Relaxed structures: CdZnTe2

A uniaxial stress strained CdZnTe2 along [001]. Positive strain is tensile. The atoms and the rest of the lattice relaxed, so that the only stress is the imposed one.

CdZnTe2 (P-4m2), relaxed in MS2 (GPAW):
{"group": "P-4m2", "cell": {"a": 4.422, "c": 6.32}, "sites": [["Cd", "1b", 0.5, 0.5, 0], ["Te", "2g", 0, 0.5, 0.73], ["Zn", "1d", 0, 0, 0.5]]}

CdZnTe2 (P-4m2), -1.6% uniaxial strain along [001], relaxed in PBE (VASP):
{"group": "P-4m2", "cell": {"a": 4.538, "c": 6.337}, "sites": [["Cd", "1b", 0.5, 0.5, 0], ["Te", "2g", 0, 0.5, 0.7299], ["Zn", "1d", 0, 0, 0.5]]}

CdZnTe2 (P-4m2), -1.6% uniaxial strain along [001], relaxed in PBEsol (GPAW):
{"group": "P-4m2", "cell": {"a": 4.446, "c": 6.198}, "sites": [["Cd", "1b", 0.5, 0.5, 0], ["Te", "2g", 0, 0.5, 0.7303], ["Zn", "1d", 0, 0, 0.5]]}

CdZnTe2 (P-4m2), -1.6% uniaxial strain along [001], relaxed in MS2 (GPAW):
{"group": "P-4m2", "cell": {"a": 4.45, "c": 6.219}, "sites": [["Cd", "1b", 0.5, 0.5, 0], ["Te", "2g", 0, 0.5, 0.7298], ["Zn", "1d", 0, 0, 0.5]]}

CdZnTe2 (P-4m2), -1.6% uniaxial strain along [001], relaxed in PBEsol+D3(BJ) (SIESTA):
{"group": "P-4m2", "cell": {"a": 4.391, "c": 6.146}, "sites": [["Cd", "1b", 0.5, 0.5, 0], ["Te", "2g", 0, 0.5, 0.7297], ["Zn", "1d", 0, 0, 0.5]]}

CdZnTe2 (P-4m2), -0.8% uniaxial strain along [001], relaxed in PBE (VASP):
{"group": "P-4m2", "cell": {"a": 4.524, "c": 6.388}, "sites": [["Cd", "1b", 0.5, 0.5, 0], ["Te", "2g", 0, 0.5, 0.73], ["Zn", "1d", 0, 0, 0.5]]}

CdZnTe2 (P-4m2), -0.8% uniaxial strain along [001], relaxed in PBEsol (GPAW):
{"group": "P-4m2", "cell": {"a": 4.432, "c": 6.249}, "sites": [["Cd", "1b", 0.5, 0.5, 0], ["Te", "2g", 0, 0.5, 0.7304], ["Zn", "1d", 0, 0, 0.5]]}

CdZnTe2 (P-4m2), -0.8% uniaxial strain along [001], relaxed in MS2 (GPAW):
{"group": "P-4m2", "cell": {"a": 4.436, "c": 6.269}, "sites": [["Cd", "1b", 0.5, 0.5, 0], ["Te", "2g", 0, 0.5, 0.7299], ["Zn", "1d", 0, 0, 0.5]]}

CdZnTe2 (P-4m2), -0.8% uniaxial strain along [001], relaxed in PBEsol+D3(BJ) (SIESTA):
{"group": "P-4m2", "cell": {"a": 4.375, "c": 6.196}, "sites": [["Cd", "1b", 0.5, 0.5, 0], ["Te", "2g", 0, 0.5, 0.7298], ["Zn", "1d", 0, 0, 0.5]]}

CdZnTe2 (P-4m2), +0.8% uniaxial strain along [001], relaxed in PBE (VASP):
{"group": "P-4m2", "cell": {"a": 4.497, "c": 6.491}, "sites": [["Cd", "1b", 0.5, 0.5, 0], ["Te", "2g", 0, 0.5, 0.7302], ["Zn", "1d", 0, 0, 0.5]]}

CdZnTe2 (P-4m2), +0.8% uniaxial strain along [001], relaxed in PBEsol (GPAW):
{"group": "P-4m2", "cell": {"a": 4.404, "c": 6.35}, "sites": [["Cd", "1b", 0.5, 0.5, 0], ["Te", "2g", 0, 0.5, 0.7306], ["Zn", "1d", 0, 0, 0.5]]}

CdZnTe2 (P-4m2), +0.8% uniaxial strain along [001], relaxed in MS2 (GPAW):
{"group": "P-4m2", "cell": {"a": 4.408, "c": 6.37}, "sites": [["Cd", "1b", 0.5, 0.5, 0], ["Te", "2g", 0, 0.5, 0.73], ["Zn", "1d", 0, 0, 0.5]]}

CdZnTe2 (P-4m2), +0.8% uniaxial strain along [001], relaxed in PBEsol+D3(BJ) (SIESTA):
{"group": "P-4m2", "cell": {"a": 4.345, "c": 6.296}, "sites": [["Cd", "1b", 0.5, 0.5, 0], ["Te", "2g", 0, 0.5, 0.7298], ["Zn", "1d", 0, 0, 0.5]]}

CdZnTe2 (P-4m2), +1.6% uniaxial strain along [001], relaxed in PBE (VASP):
{"group": "P-4m2", "cell": {"a": 4.484, "c": 6.543}, "sites": [["Cd", "1b", 0.5, 0.5, 0], ["Te", "2g", 0, 0.5, 0.7302], ["Zn", "1d", 0, 0, 0.5]]}

CdZnTe2 (P-4m2), +1.6% uniaxial strain along [001], relaxed in PBEsol (GPAW):
{"group": "P-4m2", "cell": {"a": 4.391, "c": 6.4}, "sites": [["Cd", "1b", 0.5, 0.5, 0], ["Te", "2g", 0, 0.5, 0.7306], ["Zn", "1d", 0, 0, 0.5]]}

CdZnTe2 (P-4m2), +1.6% uniaxial strain along [001], relaxed in MS2 (GPAW):
{"group": "P-4m2", "cell": {"a": 4.395, "c": 6.421}, "sites": [["Cd", "1b", 0.5, 0.5, 0], ["Te", "2g", 0, 0.5, 0.7301], ["Zn", "1d", 0, 0, 0.5]]}

CdZnTe2 (P-4m2), +1.6% uniaxial strain along [001], relaxed in PBEsol+D3(BJ) (SIESTA):
{"group": "P-4m2", "cell": {"a": 4.332, "c": 6.346}, "sites": [["Cd", "1b", 0.5, 0.5, 0], ["Te", "2g", 0, 0.5, 0.7299], ["Zn", "1d", 0, 0, 0.5]]}

CdZnTe2 (P-4m2), +1.6% uniaxial strain along [001], other dimensions held, relaxed in PBE (VASP):
{"group": "P-4m2", "cell": {"a": 4.511, "c": 6.543}, "sites": [["Cd", "1b", 0.5, 0.5, 0], ["Te", "2g", 0, 0.5, 0.7303], ["Zn", "1d", 0, 0, 0.5]]}

CdZnTe2 (P-4m2), +1.6% uniaxial strain along [001], other dimensions held, relaxed in PBEsol (GPAW):
{"group": "P-4m2", "cell": {"a": 4.418, "c": 6.4}, "sites": [["Cd", "1b", 0.5, 0.5, 0], ["Te", "2g", 0, 0.5, 0.7307], ["Zn", "1d", 0, 0, 0.5]]}

CdZnTe2 (P-4m2), +1.6% uniaxial strain along [001], other dimensions held, relaxed in MS2 (GPAW):
{"group": "P-4m2", "cell": {"a": 4.422, "c": 6.421}, "sites": [["Cd", "1b", 0.5, 0.5, 0], ["Te", "2g", 0, 0.5, 0.7302], ["Zn", "1d", 0, 0, 0.5]]}

CdZnTe2 (P-4m2), +1.6% uniaxial strain along [001], other dimensions held, relaxed in PBEsol+D3(BJ) (SIESTA):
{"group": "P-4m2", "cell": {"a": 4.359, "c": 6.346}, "sites": [["Cd", "1b", 0.5, 0.5, 0], ["Te", "2g", 0, 0.5, 0.73], ["Zn", "1d", 0, 0, 0.5]]}
